Relaxed structures: CuAlSe2

In CuAlSe2, one Se atom in 16 was replaced by P, As or Sb. All runs used one cell of 32 atoms, in which the atoms and the lattice relaxed.

P substituting for Se in CuAlSe2 (I-42d), 1 in 16, relaxed in r2SCAN:
32
Lattice="5.5691 -5.5683 -0.01 -5.5691 -5.5683 0.01 0.0199 5.5683 -11.0828" pbc="T T T"
Al -2.762 -2.781 -11.059
Cu 5.582 -0.006 -11.077
Al -2.757 2.778 -11.072
Se -1.366 -4.17 -9.668
Se -4.143 -1.391 -9.681
Se 1.423 -1.389 -9.704
Se -1.384 1.376 -9.7
Al 2.812 -0.009 -8.298
Cu -0.003 2.796 -8.32
Cu 0.125 -2.855 -8.224
Al -2.838 0.076 -8.248
P 1.405 -4.147 -6.929
Se -1.38 -1.392 -6.947
Se 4.19 -1.392 -6.911
Se 1.405 1.381 -6.929
Al 0.078 -5.492 -5.601
Cu 2.685 -2.855 -5.634
Al -0.002 -0.009 -5.56
Cu -2.757 -2.773 -5.528
Se 1.383 -6.96 -4.167
Se 4.176 -4.17 -4.19
Se 1.386 -1.389 -4.155
Se -1.376 -4.192 -4.149
Al 0.003 -8.35 -2.789
Cu -2.782 -5.564 -2.757
Cu 2.797 -5.574 -2.792
Al -0.002 -2.79 -2.776
Se -1.39 -6.98 -1.383
Se -4.188 -4.168 -1.374
Se 1.408 -4.168 -1.391
Se -1.39 -1.402 -1.383
Cu 0.002 -5.564 -0.009

P substituting for Se in CuAlSe2 (I-42d), 1 in 16, relaxed in PBEsol:
32
Lattice="5.5282 -5.523 -0.0081 -5.5282 -5.523 0.0081 0.016 5.523 -11.0769" pbc="T T T"
Al -2.749 -2.762 -11.056
Cu 5.539 -0.007 -11.068
Al -2.738 2.755 -11.065
Se -1.334 -4.139 -9.665
Se -4.142 -1.38 -9.673
Se 1.38 -1.379 -9.697
Se -1.348 1.362 -9.692
Al 2.789 -0.013 -8.29
Cu -0.006 2.771 -8.313
Cu 0.108 -2.823 -8.241
Al -2.825 0.083 -8.24
P 1.392 -4.07 -6.925
Se -1.376 -1.411 -6.95
Se 4.16 -1.411 -6.9
Se 1.392 1.398 -6.925
Al 0.081 -5.44 -5.602
Cu 2.677 -2.823 -5.609
Al -0.005 -0.013 -5.561
Cu -2.738 -2.752 -5.529
Se 1.398 -6.903 -4.169
Se 4.118 -4.139 -4.185
Se 1.404 -1.379 -4.153
Se -1.396 -4.161 -4.15
Al 0.005 -8.285 -2.786
Cu -2.763 -5.521 -2.754
Cu 2.773 -5.53 -2.791
Al -0.006 -2.768 -2.777
Se -1.38 -6.897 -1.383
Se -4.156 -4.163 -1.371
Se 1.396 -4.163 -1.394
Se -1.38 -1.362 -1.383
Cu 0.003 -5.521 -0.011

As substituting for Se in CuAlSe2 (I-42d), 1 in 16, relaxed in r2SCAN:
32
Lattice="5.583 -5.5773 -0.0152 -5.583 -5.5773 0.0152 0.03 5.5773 -11.1168" pbc="T T T"
Al -2.747 2.779 -11.107
Al 2.821 2.778 -11.122
Cu 0.023 5.558 -11.097
Se 1.45 -1.379 -9.753
Se -1.369 -4.187 -9.71
Se -4.138 -1.412 -9.719
Se -1.36 1.374 -9.746
Cu 0.06 -2.78 -8.324
Al 2.825 -0.005 -8.327
Al -2.809 0.053 -8.314
Cu 0.012 2.791 -8.35
As 1.415 -4.115 -6.952
Se -1.388 -1.394 -6.953
Se 4.217 -1.394 -6.95
Se 1.415 1.377 -6.952
Al 0.055 -5.524 -5.574
Cu 2.769 -2.78 -5.58
Al 0.004 -0.005 -5.576
Cu -2.766 -2.786 -5.538
Se 1.384 -6.99 -4.17
Se 4.198 -4.187 -4.194
Se 1.379 -1.379 -4.151
Se -1.394 -4.203 -4.142
Al 0.008 -8.376 -2.782
Cu 2.806 -5.596 -2.806
Al -0.007 -2.798 -2.782
Cu -2.794 -5.575 -2.74
Se -1.392 -7.003 -1.386
Se -4.199 -4.18 -1.356
Se 1.415 -4.18 -1.416
Se -1.392 -1.411 -1.386
Cu 0.01 -5.575 -0.031

As substituting for Se in CuAlSe2 (I-42d), 1 in 16, relaxed in PBEsol:
32
Lattice="5.5422 -5.5363 -0.0129 -5.5422 -5.5363 0.0129 0.0252 5.5363 -11.1046" pbc="T T T"
Al -2.73 2.758 -11.091
Cu 0.019 5.514 -11.084
Se -1.336 -4.159 -9.702
Se -4.139 -1.405 -9.706
Se 1.405 -1.367 -9.741
Se -1.325 1.36 -9.733
Cu 0.043 -2.75 -8.333
Al 2.802 -0.008 -8.314
Al -2.798 0.058 -8.303
Cu 0.008 2.767 -8.339
Se -1.386 -1.413 -6.95
As 1.401 -4.041 -6.944
Se 4.188 -1.413 -6.937
Se 1.401 1.395 -6.944
Al 0.058 -5.479 -5.571
Cu 2.759 -2.75 -5.554
Al 0 -0.008 -5.574
Cu -2.747 -2.769 -5.536
Se 1.4 -6.941 -4.168
Se 4.139 -4.159 -4.186
Se -1.415 -4.176 -4.141
Se 1.397 -1.367 -4.146
Al 0.009 -8.319 -2.777
Cu 2.783 -5.559 -2.804
Al -0.01 -2.779 -2.783
Cu -2.776 -5.533 -2.733
Se -1.382 -6.924 -1.385
Se 1.404 -4.178 -1.42
Se -1.382 -1.373 -1.385
Se -4.169 -4.178 -1.349
Cu 0.012 -5.533 -0.036
Al 2.768 -2.782 -0.006

Sb substituting for Se in CuAlSe2 (I-42d), 1 in 16, relaxed in r2SCAN:
32
Lattice="5.6042 -5.6059 -0.0261 -5.6042 -5.6059 0.0261 0.0513 5.6059 -11.1867" pbc="T T T"
Al -2.724 2.793 -11.172
Cu 0.041 5.563 -11.153
Se 1.498 -1.353 -9.854
Se -1.365 -4.217 -9.787
Se -4.125 -1.468 -9.802
Se -1.305 1.376 -9.846
Cu -0.021 -2.662 -8.493
Al -2.742 -0.007 -8.466
Al 2.852 0.006 -8.388
Cu 0.036 2.792 -8.403
Sb 1.433 -4.065 -6.998
Se -1.392 -1.396 -6.979
Se 4.258 -1.396 -7.017
Se 1.433 1.374 -6.998
Cu -2.774 -2.814 -5.568
Al 0.014 0.006 -5.609
Al 0.004 -5.612 -5.505
Cu 2.887 -2.662 -5.504
Se 1.387 -7.074 -4.168
Se 4.231 -4.217 -4.21
Se -1.433 -4.23 -4.124
Se 1.368 -1.353 -4.143
Al 0.017 -8.451 -2.763
Cu 2.825 -5.649 -2.844
Al -0.014 -2.813 -2.798
Cu -2.817 -5.6 -2.698
Se 1.429 -4.21 -1.475
Se -1.395 -7.06 -1.392
Se -1.395 -1.428 -1.392
Se -4.219 -4.21 -1.308
Cu 0.028 -5.6 -0.086
Al 2.798 -2.846 -0.046

Sb substituting for Se in CuAlSe2 (I-42d), 1 in 16, relaxed in PBEsol:
32
Lattice="5.5609 -5.5631 -0.0251 -5.5609 -5.5631 0.0251 0.0489 5.5631 -11.1742" pbc="T T T"
Al -2.704 2.771 -11.156
Cu 0.036 5.515 -11.136
Se -1.327 -4.186 -9.776
Se -4.126 -1.462 -9.788
Se 1.457 -1.336 -9.843
Se -1.268 1.361 -9.833
Cu -0.033 -2.629 -8.499
Al -2.728 -0.004 -8.455
Al 2.831 0.006 -8.374
Cu 0.032 2.764 -8.392
Sb 1.421 -3.998 -6.99
Se -1.389 -1.415 -6.972
Se 4.231 -1.415 -7.009
Se 1.421 1.392 -6.99
Cu -2.752 -2.799 -5.563
Al 0.01 0.006 -5.606
Al 0.009 -5.568 -5.5
Cu 2.874 -2.629 -5.482
Se 1.407 -7.025 -4.167
Se 4.169 -4.186 -4.205
Se -1.451 -4.202 -4.122
Se 1.385 -1.336 -4.137
Al 0.017 -8.39 -2.759
Cu 2.806 -5.611 -2.844
Al -0.015 -2.792 -2.8
Cu -2.798 -5.553 -2.689
Se 1.422 -4.207 -1.482
Se -1.384 -6.977 -1.391
Se -1.384 -1.39 -1.391
Se -4.19 -4.207 -1.299
Cu 0.03 -5.553 -0.092
Al 2.775 -2.827 -0.047
